Relaxed structures: TiSn3S8

In TiSn3S8, one S atom in 16 (next to 2 Sn and 1 Ti) was replaced by N, P or Br. All runs used one cell of 24 atoms, in which the atoms and the lattice relaxed.

TiSn3S8 (R-3m), relaxed in LDA (SIESTA):
{"group": "R-3m", "cell": {"a": 7.274, "c": 16.934}, "sites": [["S", "6c", 0, 0, 0.2457], ["S", "18h", 0.0076, 0.5038, 0.2439], ["Sn", "9e", 0, 0.5, 0], ["Ti", "3b", 0, 0, 0.5]]}

N substituting for S (next to 2 Sn and 1 Ti) in TiSn3S8 (R-3m), 1 in 16, relaxed in r2SCAN (VASP):
24
Lattice="-7.2923 0 0 3.6462 6.4342 -0.0499 0 -4.2002 -11.3668" pbc="T T T"
S -1.765 1.099 -9.979
S 1.765 1.099 -9.979
S -3.646 -2.107 -9.935
S 0 -1.951 -9.946
Ti 0 0.012 -8.586
S -5.533 -0.941 -7.192
S -1.759 -0.941 -7.192
S 0 2.094 -7.183
S -3.646 2.23 -7.163
Sn 0 -2.075 -5.688
Sn -1.838 1.164 -5.664
Sn 1.838 1.164 -5.664
S 0 0.051 -4.25
S -3.646 0.165 -4.218
S -1.887 3.28 -4.221
S 1.887 3.28 -4.221
Ti -3.646 2.467 -2.676
S -5.432 1.091 -1.537
S -1.861 1.091 -1.537
S 0 4.286 -1.509
N -3.646 3.658 -1.311
Sn -3.646 0.005 -0.064
Sn -5.392 3.228 -0.093
Sn -1.9 3.228 -0.093

N substituting for S (next to 2 Sn and 1 Ti) in TiSn3S8 (R-3m), 1 in 16, relaxed in PBEsol (VASP):
24
Lattice="-7.25 0 0 3.625 6.3939 -0.048 0 -4.1757 -11.1814" pbc="T T T"
S 0 -1.979 -9.758
S -1.76 1.101 -9.786
S 1.76 1.101 -9.786
S -3.625 -2.102 -9.728
Ti 0 -0.016 -8.449
S -5.474 -0.943 -7.1
S -1.776 -0.943 -7.1
S 0 2.083 -7.093
S -3.625 2.209 -7.085
Sn 0 -2.063 -5.608
Sn -1.824 1.156 -5.569
Sn 1.824 1.156 -5.569
S 0 0.04 -4.144
S -3.625 0.172 -4.096
S -1.853 3.274 -4.135
S 1.853 3.274 -4.135
Ti -3.625 2.46 -2.655
S -5.412 1.085 -1.55
S -1.838 1.085 -1.55
S 0 4.26 -1.515
N -3.625 3.644 -1.289
Sn -3.625 0.013 -0.068
Sn -5.363 3.21 -0.083
Sn -1.887 3.21 -0.083

N substituting for S (next to 2 Sn and 1 Ti) in TiSn3S8 (R-3m), 1 in 16, relaxed in LDA (SIESTA):
24
Lattice="-7.198 0 0 3.599 6.345 -0.0308 0 -4.1729 -11.0302" pbc="T T T"
S 0 -2.031 -9.591
S -1.769 1.087 -9.607
S 1.769 1.087 -9.607
S -3.599 -2.105 -9.541
Ti 0 -0.06 -8.329
S -5.397 -0.968 -7.025
S -1.801 -0.968 -7.025
S 0 2.066 -7.021
S -3.599 2.171 -7.025
Sn 0 -2.065 -5.541
Sn -1.807 1.129 -5.484
Sn 1.807 1.129 -5.484
S 0 0.011 -4.036
S -3.599 0.133 -3.991
S -1.805 3.249 -4.049
S 1.805 3.249 -4.049
Ti -3.599 2.431 -2.634
S -5.403 1.068 -1.547
S -1.795 1.068 -1.547
S 0 4.241 -1.525
N -3.599 3.63 -1.29
Sn -3.599 0.027 -0.062
Sn -5.328 3.199 -0.071
Sn -1.87 3.199 -0.071

P substituting for S (next to 2 Sn and 1 Ti) in TiSn3S8 (R-3m), 1 in 16, spin-polarized, relaxed in r2SCAN (VASP):
24
Lattice="-7.4349 0 0 3.7175 6.3777 0.0665 0 -4.3713 -11.8143" pbc="T T T"
Sn -3.717 -4.278 -11.784
Sn -1.852 -1.056 -11.733
Sn 1.852 -1.056 -11.733
S -3.717 -2.221 -10.307
S 0 -2.053 -10.289
S -1.767 1.001 -10.173
S 1.767 1.001 -10.173
Ti 0 0.03 -8.84
S -5.691 -1.087 -7.422
S -1.743 -1.087 -7.422
S 0 1.98 -7.367
S -3.717 2.015 -7.315
Sn -5.588 0.965 -5.897
Sn -1.847 0.965 -5.897
Sn -3.717 4.146 -5.862
S -3.717 -0.109 -4.42
S 0 -0.117 -4.445
S -1.977 3.004 -4.352
S 1.977 3.004 -4.352
Ti -3.717 1.807 -3.03
S -5.482 1.152 -1.506
S -1.953 1.152 -1.506
P -3.717 3.994 -1.518
S 0 4.372 -1.355

P substituting for S (next to 2 Sn and 1 Ti) in TiSn3S8 (R-3m), 1 in 16, spin-polarized, relaxed in LDA (SIESTA) (doubtful):
24
Lattice="-7.3133 0 0 3.6566 6.2163 0.0373 0 -4.2105 -11.451" pbc="T T T"
Sn -3.657 -4.129 -11.426
Sn -1.862 -0.987 -11.389
Sn 1.862 -0.987 -11.389
S -3.657 -2.131 -9.87
S 0 -2.02 -9.945
S -1.797 1.071 -9.806
S 1.797 1.071 -9.806
Ti 0 0.058 -8.652
S -5.564 -1.065 -7.263
S -1.749 -1.065 -7.263
S -3.657 1.975 -7.188
S 0 2.022 -7.186
Sn -1.803 0.964 -5.73
Sn 1.803 0.964 -5.73
Sn -3.657 4.08 -5.72
S -3.657 -0.181 -4.236
S 0 -0.083 -4.19
S -1.911 2.997 -4.153
S 1.911 2.997 -4.153
Ti -3.657 1.771 -3.011
P -3.657 4.025 -1.563
S -5.435 1.088 -1.526
S -1.878 1.088 -1.526
S 0 4.23 -1.418

Br substituting for S (next to 2 Sn and 1 Ti) in TiSn3S8 (R-3m), 1 in 16, relaxed in r2SCAN (VASP):
24
Lattice="-7.4567 0 0 3.7284 6.3364 0.0086 0 -4.2402 -11.8499" pbc="T T T"
Sn -1.775 -1.125 -11.734
Sn 1.775 -1.125 -11.734
S -3.728 -2.102 -10.382
S -1.759 0.981 -10.317
S 1.759 0.981 -10.317
S 0 -2.096 -10.235
Ti 0 0.034 -8.834
S -5.698 -1.012 -7.46
S -1.759 -1.012 -7.46
S 0 2.042 -7.477
S -3.728 2.091 -7.393
Sn -1.845 1.066 -5.957
Sn 1.845 1.066 -5.957
Sn 0 -2.119 -5.934
S 0 0.015 -4.482
S -3.728 0.026 -4.412
S -1.981 3.092 -4.392
S 1.981 3.092 -4.392
Ti -3.728 1.932 -3.099
Br -3.728 4.332 -1.587
S -5.458 1.173 -1.522
S -1.998 1.173 -1.522
S 0 4.195 -1.428
Sn 0 6.334 0.007

Br substituting for S (next to 2 Sn and 1 Ti) in TiSn3S8 (R-3m), 1 in 16, relaxed in PBEsol (VASP):
24
Lattice="-7.3992 0 0 3.6996 6.2933 0.0081 0 -4.2105 -11.6901" pbc="T T T"
Sn -1.764 -1.117 -11.571
Sn 1.764 -1.117 -11.571
S -3.7 -2.093 -10.2
S -1.762 0.987 -10.155
S 1.762 0.987 -10.155
S 0 -2.089 -10.061
Ti 0 0.061 -8.714
S -5.642 -1.008 -7.387
S -1.758 -1.008 -7.387
S 0 2.06 -7.397
S -3.7 2.075 -7.334
Sn 0 -2.102 -5.858
Sn -1.833 1.061 -5.878
Sn 1.833 1.061 -5.878
S 0 0.021 -4.39
S -3.7 -0.012 -4.339
S -1.957 3.079 -4.307
S 1.957 3.079 -4.307
Ti -3.7 1.896 -3.065
Br -3.7 4.299 -1.588
S -5.432 1.158 -1.525
S -1.968 1.158 -1.525
S 0 4.162 -1.441
Sn 0 6.29 0.004

Br substituting for S (next to 2 Sn and 1 Ti) in TiSn3S8 (R-3m), 1 in 16, relaxed in LDA (SIESTA):
24
Lattice="-7.3306 0 0 3.6653 6.2438 -0.0021 0 -4.1586 -11.4899" pbc="T T T"
Sn -1.752 -1.101 -11.377
Sn 1.752 -1.101 -11.377
S -3.665 -2.074 -9.97
S -1.778 1.014 -9.961
S 1.778 1.014 -9.961
S 0 -2.08 -9.854
Ti 0 0.103 -8.573
S -5.563 -0.999 -7.296
S -1.767 -0.999 -7.296
S -3.665 2.073 -7.271
S 0 2.106 -7.303
Sn 0 -2.067 -5.755
Sn -1.817 1.069 -5.782
Sn 1.817 1.069 -5.782
S 0 0.045 -4.261
S -3.665 -0.05 -4.239
S -1.916 3.086 -4.202
S 1.916 3.086 -4.202
Ti -3.665 1.873 -3.022
Br -3.665 4.288 -1.583
S -5.413 1.122 -1.541
S -1.918 1.122 -1.541
S 0 4.113 -1.483
Sn 0 6.229 -0.019
